C6H9N3S2 (P21)

C6H9N3S2 was derived from C6H9N3O2 (P21) by replacing O by S. Relaxed with rVV10 (VASP) in place of rVV10 (our DFT code), this cell has proportions that differ by 2%, so its geometry is uncertain.

The geometry is from rVV10 (our DFT code, 420 eV cutoff) under symmetry constraints. Single-point runs followed with the hybrid HSE06+D3(BJ) (VASP).

Computing times, on virtual CPUs of a shared AMD EPYC server
Method | k-points | One run
rVV10 (our DFT code) | 4×3×2 | 70 s on 1 CPU
r2SCAN+D3(BJ) (VASP) | 4×3×2 | not given
HSE06+D3(BJ) (VASP) | 3×2×2 | not given
HSE12s (VASP) | 3×2×2 | not given
One run is the wall time to compute the 40-atom cell from scratch, at fixed geometry with those k-points, plus any analysis of its bands, orbitals and charges, which differs between methods. Semilocal runs correct the energies, forces and stresses of HSE06+D3(BJ) (VASP) and HSE12s (VASP) for a coarse k-mesh, and a single run's time leaves them out.

The formation energy's elemental references include diamond-cubic C and the S8 molecule. The HSE06+D3(BJ) k-mesh is coarse, which can put its gap about 0.05 eV off.

Method | Band gap (eV) | Formation energy (eV/atom) | Volume per atom (Å³) | Harmonic-mean electron mass (m_e)
rVV10 | 1.65 | −0.105 | 11.54 | 1.808
HSE06+D3(BJ) | 2.62 | n/a | n/a | 1.685

In rVV10 the gap is direct; the valence edge is mainly S p; the conduction edge is mainly C p and S p. In VASP, rVV10 gives a volume per atom of 11.22 Å³ and a harmonic-mean electron mass of 2.106 m_e. AK13 in the program VASP disagrees on the harmonic-mean electron mass, giving 3.207 m_e.

At 0 K, rVV10 finds almost no stiffness against one strain.

The crystal is monoclinic, P21 (No. 4), with a = 6.057 Å, b = 7.413 Å, c = 10.288 Å, β = 92.4°. Its sites are H 2a (0.085, 0.386, 0.7374), 2a (0.032, 0.445, 0.8939), 2a (0.156, 0.245, 0.8677), 2a (0.348, 0.564, 0.3068), 2a (0.407, 0.198, 0.5031), 2a (0.516, 0.860, 0.1907), 2a (0.007, 0.412, 0.3903), 2a (0.741, 0.231, 0.2036), 2a (0.460, 0.192, 0.2305); C 2a (0.557, 0.004, 0.0129), 2a (0.679, 0.089, 0.3821), 2a (0.563, 0.129, 0.4912), 2a (0.371, 0.462, 0.8458), 2a (0.131, 0.479, 0.4519), 2a (0.625, 0.132, 0.2417); N 2a (0.143, 0.379, 0.8350), 2a (0.314, 0.559, 0.4047), 2a (0.129, 0.495, 0.5808); S 2a (0.719, 0.511, 0.0178), 2a (0.247, 0.545, 0.0951).